Computed properties of YGaAl4N6 (Cm)

YGaAl4N6 was modelled from InGaAl4N6 (Cm; itself made from AlN by substitution) by replacing In by Y.

How was it computed?
VASP relaxed the cell in PBE, with PBE PAW potentials (N, Al, Ga_d, Y_sv), a 520 eV cutoff, Gaussian smearing of 0.02 eV. That geometry also served for the hybrid PBE0@PBE (GPAW). A copy was also relaxed with the machine-learned potential PET-MAD-S 1.6.

Computing times, on virtual CPUs of a shared server
Method | k-points | One run
PBE (VASP) | 7×5×7 | not given
mBJ (VASP) | 7×5×7 | not given
PBE0@PBE (GPAW) | 4×3×4 | 8.8 min on 4 CPUs
PET-MAD-S 1.6 | n/a | under 1 s on 1 CPU
One run is the wall time to compute the 12-atom cell from scratch, at fixed geometry with those k-points, plus any analysis of its bands, orbitals and charges, which differs between methods.

Where are the atoms?
The crystal is monoclinic, Cm (No. 8), with a = 17.069 Å, b = 3.245 Å, c = 5.177 Å, β = 90.6°. Its sites are N 2a (0.4416, 0, 0.873), 2a (0.8919, 0, 0.373), 2a (0.7788, 0, 0.882), 2a (0.2361, 0, 0.363), 2a (0.1115, 0, 0.935), 2a (0.5389, 0, 0.365); Al 2a (0.4388, 0, 0.497), 2a (0.8888, 0, 0.998), 2a (0.2269, 0, 0.001), 2a (0.5497, 0, 0.007); Ga 2a (0.7850, 0, 0.497); Y 2a (0.1119, 0, 0.489). Y has 4 N at 2.14 to 2.31 Å; Al has 4 N at 1.85 to 1.99 Å; Ga has 4 N at 1.94 to 2.00 Å.

What does the calculation predict?
Property | Method and value
Band gap (eV) | PBE gives 2.75, PBE0@PBE gives 4.65
Formation energy (eV/atom) | PBE gives −1.170, PET-MAD-S 1.6 gives −1.405
Volume per atom (Å³) | PBE gives 11.95, PET-MAD-S 1.6 gives 11.71
Bulk modulus (GPa) | PET-MAD-S 1.6 gives 180
Harmonic-mean electron mass (m_e) | PBE gives 0.287

In PBE the gap is indirect; the valence edge is mainly N p.

What is known of its stability?
At 0 K, PET-MAD-S 1.6 finds no imaginary vibration in a supercell of 48 atoms.